Computed properties of Zn3PdCu4 (Im-3m)

This crystal was derived from PdCu (Pm-3m) by replacing 75% of the Pd by Zn in an ordered pattern.

Method
Structure relaxed by r2SCAN in a DFT program. Relaxed separately: the hybrid HSE06, PBEsol and the machine-learned potential PET-OMat-S.

Computing times, on virtual CPUs of a shared AMD EPYC server
Method | k-points | One run
r2SCAN | 8×8×8 | 39 s on 1 CPU
PBEsol | 8×8×8 | 20 s on 1 CPU
HSE06 | 7×7×7 | 1.7 min on 6 CPUs
PET-OMat-S | n/a | under 1 s on 1 CPU
One run is the wall time to compute the 8-atom cell from scratch, at fixed geometry with those k-points, plus any analysis of its bands, orbitals and charges, which differs between methods.

A machine-learned potential finds that this structure, once disturbed, distorts and gains at least 26 meV per atom. HSE06 tends to make a metal's bands too wide and its moments too large, so a GGA is often nearer to measurement. The density of states is a broadened average over interpolated bands, and can be 20% or more from the value at the Fermi level itself.

Structure
The crystal is cubic (Im-3m). Its primitive cell in JSON:
{"lattice_angstrom": [[2.9388, 2.9388, 2.9388], [-2.9388, 2.9388, -2.9388], [-2.9388, 2.9388, 2.9388]], "species": ["Cu", "Cu", "Cu", "Cu", "Zn", "Zn", "Zn", "Pd"], "fractional": [[0.5, 0.0, 0.0], [0.5, 0.5, 0.5], [0.0, 0.0, 0.5], [0.0, 0.5, 0.0], [0.0, 0.0, 0.0], [0.0, 0.5, 0.5], [0.5, 0.0, 0.5], [0.5, 0.5, 0.0]]}

Stability
At 0 K, r2SCAN finds it unstable, with imaginary vibration at the zone centre (down to 37i cm⁻¹).

Properties
Property | r2SCAN | HSE06 | PBEsol | PET-OMat-S
Formation energy (eV/atom) | −0.143 | −0.187 | −0.141 | −0.141
Volume per atom (Å³) | 12.69 | 13.19 | 12.54 | 13.18
Bulk modulus (GPa) | n/a | 120 | 149 | n/a
Density of states within 0.4 eV of E_F (states/eV per atom) | 0.29 | 0.24 | 0.29 | n/a

It has no band gap in r2SCAN. It has none in HSE06 either.